Computed properties of La4AlIn3O4 (I4mm)

La4AlIn3O4 was modelled from LaInO (P4/nmm) by replacing 25% of the In by Al in an ordered pattern.

How was it computed?
The geometry is from r2SCAN (VASP, 520 eV cutoff) under symmetry constraints. Values from PBEsol (VASP), the machine-learned potential MACE-MPA-0 and N12 (VASP) follow a separate relaxation.

Computing times, on virtual CPUs of a shared Intel Xeon server
Method | k-points | One run
r2SCAN (VASP) | 6×6×6 | 2.9 min on 12 CPUs
PBEsol (VASP) | 6×6×6 | 3.7 min on 4 CPUs
N12 (VASP) | 6×6×6 | 3.6 min on 4 CPUs
MACE-MPA-0 | n/a | under 1 s on 1 CPU
One run is the wall time to compute the 12-atom cell from scratch, at fixed geometry with those k-points, plus any analysis of its bands, orbitals and charges, which differs between methods.

N12 is a nonseparable gradient functional of the Minnesota family, fitted to molecules and solids. The density of states is a broadened average over interpolated bands, and can be 20% or more from the value at the Fermi level itself.

What does the calculation predict?
Formation energy (eV/atom): r2SCAN gives −2.263, PBEsol gives −2.093, MACE-MPA-0 gives −2.156, N12 gives −2.035
Volume per atom (Å³): r2SCAN gives 23.53, PBEsol gives 22.73, MACE-MPA-0 gives 23.40, N12 gives 22.76
Bulk modulus (GPa): MACE-MPA-0 gives 51
Density of states within 0.4 eV of E_F (states/eV per atom): r2SCAN gives 0.41, PBEsol gives 0.44, N12 gives 0.45

It has no band gap in r2SCAN, and the states at the Fermi level are mainly In p and La d.

What is known of its stability?
At 0 K, MACE-MPA-0 finds no imaginary vibration in a supercell of 48 atoms.

Where are the atoms?
{"space_group": "I4mm (No. 107)", "abc_angstrom": [5.753, 5.753, 17.068], "angles": [90, 90, 90], "sites": [["O", "8c", 0.2485, 0.2485, 0.25], ["Al", "2a", 0, 0, 0.0259], ["In", "2a", 0, 0, 0.5424], ["In", "4b", 0, 0.5, 0.4657], ["La", "2a", 0, 0, 0.8194], ["La", "2a", 0, 0, 0.3218], ["La", "4b", 0, 0.5, 0.1795]]}